Relaxed structures: Hf2CN

The amount of V in Hf2CN was varied, by putting it in place of one Hf atom (site 1 of 6) in cells of 24 and 12 atoms. In each cell the atoms and the lattice relaxed.

Hf2CN (Pm), relaxed in r2SCAN (VASP):
{"group": "Pm", "cell": {"a": 5.605, "b": 3.239, "c": 7.921, "beta": 90.01}, "sites": [["C", "1a", 0.3333, 0, 0.1721], ["C", "1a", 0.6677, 0, 0.83], ["C", "1b", 0.1658, 0.5, 0.8309], ["Hf", "1a", 0.0018, 0, 0.9976], ["Hf", "1a", 0.3334, 0, 0.6713], ["Hf", "1a", 0.6636, 0, 0.3309], ["Hf", "1b", 0.1685, 0.5, 0.3301], ["Hf", "1b", 0.499, 0.5, 0.999], ["Hf", "1b", 0.8336, 0.5, 0.6711], ["N", "1a", 0.9981, 0, 0.4971], ["N", "1b", 0.5018, 0.5, 0.4957], ["N", "1b", 0.8334, 0.5, 0.1743]]}

Hf2CN (Pm), relaxed in PBE (VASP):
{"group": "Pm", "cell": {"a": 5.628, "b": 3.253, "c": 7.952, "beta": 90.02}, "sites": [["C", "1a", 0.3333, 0, 0.1716], ["C", "1a", 0.6676, 0, 0.8303], ["C", "1b", 0.1659, 0.5, 0.8312], ["Hf", "1a", 0.0017, 0, 0.9977], ["Hf", "1a", 0.3333, 0, 0.6709], ["Hf", "1a", 0.6639, 0, 0.3311], ["Hf", "1b", 0.1685, 0.5, 0.3303], ["Hf", "1b", 0.4991, 0.5, 0.9991], ["Hf", "1b", 0.8335, 0.5, 0.6708], ["N", "1a", 0.9983, 0, 0.4974], ["N", "1b", 0.5016, 0.5, 0.496], ["N", "1b", 0.8334, 0.5, 0.1736]]}

V substituting for Hf (site 1 of 6) in Hf2CN (Pm), 8.33% V, relaxed in r2SCAN (VASP):
24
Lattice="-5.573 3.2255 -0.0118 5.573 3.2255 0.0118 -0.0166 -3.2255 -7.868" pbc="T T T"
Hf -0.014 0 -7.865
V 0.078 3.225 -7.722
C 0.905 -1.633 -6.563
C 3.759 0 -6.562
C 0.905 1.633 -6.563
C -1.862 0 -6.54
Hf -0.932 -1.624 -5.304
Hf -3.735 0 -5.307
Hf 1.838 0 -5.315
Hf -0.932 1.624 -5.304
N -0.017 0 -3.905
N -2.788 1.617 -3.903
N 2.785 1.608 -3.891
N -0.026 3.225 -3.912
Hf 0.907 1.604 -2.567
Hf -1.92 3.225 -2.61
Hf 3.708 3.225 -2.573
Hf 0.907 4.847 -2.567
N -0.943 1.633 -1.383
N -0.943 4.818 -1.383
C -3.743 3.225 -1.329
C 1.853 3.225 -1.347
Hf -2.782 1.615 -0.007
Hf -2.782 4.836 -0.007

V substituting for Hf (site 1 of 6) in Hf2CN (Pm), 8.33% V, relaxed in PBE (VASP):
24
Lattice="-5.5937 3.2372 -0.0121 5.5937 3.2372 0.0121 -0.0171 -3.2372 -7.8998" pbc="T T T"
V 0.08 3.237 -7.75
C 0.906 -1.647 -6.597
C -1.869 0 -6.569
C 3.778 0 -6.594
C 0.906 1.647 -6.597
Hf -0.937 -1.629 -5.319
Hf -3.745 0 -5.319
Hf 1.845 0 -5.334
Hf -0.937 1.629 -5.319
N -0.015 0 -3.926
N -2.801 1.624 -3.923
N 2.793 1.613 -3.911
N -0.026 3.237 -3.928
Hf 0.909 1.61 -2.58
Hf -1.927 3.237 -2.625
Hf 3.722 3.237 -2.586
Hf 0.909 4.864 -2.58
N -0.945 1.635 -1.379
N -0.945 4.839 -1.379
C -3.763 3.237 -1.324
C 1.859 3.237 -1.347
Hf -2.789 1.621 -0.01
Hf 0 3.237 -0.001
Hf -2.789 4.853 -0.01

V substituting for Hf (site 1 of 6) in Hf2CN (Pm), 16.7% V, relaxed in r2SCAN (VASP):
12
Lattice="0 -3.2139 0 -5.5372 0 -0.0182 -0.0258 0 -7.7941" pbc="T T T"
V -5.481 0 -7.696
C -4.659 -1.607 -6.565
C -1.811 0 -6.517
Hf -0.925 -1.607 -5.275
Hf -3.719 0 -5.295
N -2.782 -1.607 -3.875
N -0.027 0 -3.868
Hf -1.895 0 -2.565
Hf -4.67 -1.607 -2.52
N -0.946 -1.607 -1.366
C -3.72 0 -1.312
Hf -2.743 -1.607 -0.019

V substituting for Hf (site 1 of 6) in Hf2CN (Pm), 16.7% V, relaxed in PBE (VASP):
12
Lattice="0 -3.2256 0 -5.5558 0 -0.0192 -0.0272 0 -7.824" pbc="T T T"
V -5.503 0 -7.731
C -4.68 -1.613 -6.6
C -1.813 0 -6.547
Hf -0.93 -1.613 -5.288
Hf -3.732 0 -5.314
N -2.793 -1.613 -3.894
N -0.027 0 -3.886
Hf -1.901 0 -2.576
Hf -4.685 -1.613 -2.535
N -0.946 -1.613 -1.361
C -3.739 0 -1.307
Hf -2.748 -1.613 -0.021
